Crystal record: K2Sc2Bi2S (I4/mmm)

K2Sc2Bi2S was modelled from Cs2Sc2Bi2Se (I4/mmm) by replacing Se by S, then replacing Cs by K.

The geometry is from r2SCAN+rVV10 (our DFT code, 500 eV cutoff) under symmetry constraints. Single-point runs followed with the hybrid HSE06 (our DFT code). Values from rVV10 (our DFT code) follow a separate relaxation.

Computing times, on virtual CPUs of a shared AMD EPYC server
Method | k-points | One run
r2SCAN+rVV10 (our DFT code) | 7×7×7 | 63 s on 1 CPU
rVV10 (our DFT code) | 7×7×7 | 34 s on 1 CPU
r2SCAN (our DFT code) | 7×7×7 | 44 s on 1 CPU
r2SCAN-L (VASP) | 7×7×7 | not given
HSE06 (our DFT code) | 6×6×6 | 74 s on 6 CPUs
One run is the wall time to compute the 7-atom cell from scratch, at fixed geometry with those k-points, plus any analysis of its bands, orbitals and charges, which differs between methods.

The formation energy's elemental references include the S8 molecule. HSE06 tends to make a metal's bands too wide and its moments too large, so a GGA is often nearer to measurement. The density of states is a broadened average over interpolated bands, and can be 20% or more from the value at the Fermi level itself.

Formation energy (eV/atom): r2SCAN+rVV10 gives −1.177, rVV10 gives −1.008
Volume per atom (Å³): r2SCAN+rVV10 gives 30.93, rVV10 gives 31.63
Density of states at E_F (states/eV per atom): r2SCAN+rVV10 gives 0.18, HSE06 gives 0.11, rVV10 gives 0.22
Highest phonon at Γ (cm⁻¹): rVV10 gives 389

It has no band gap in r2SCAN+rVV10, and the states at the Fermi level are mainly Bi p and Sc d. It has none in HSE06 either.

At 0 K, rVV10 finds no imaginary vibration at the zone centre.

{"space_group": "I4/mmm (No. 139)", "abc_angstrom": [4.933, 4.933, 17.792], "angles": [90, 90, 90], "sites": [["Sc", "4c", 0, 0.5, 0], ["S", "2a", 0, 0, 0], ["K", "4e", 0, 0, 0.1794], ["Bi", "4e", 0, 0, 0.3882]]}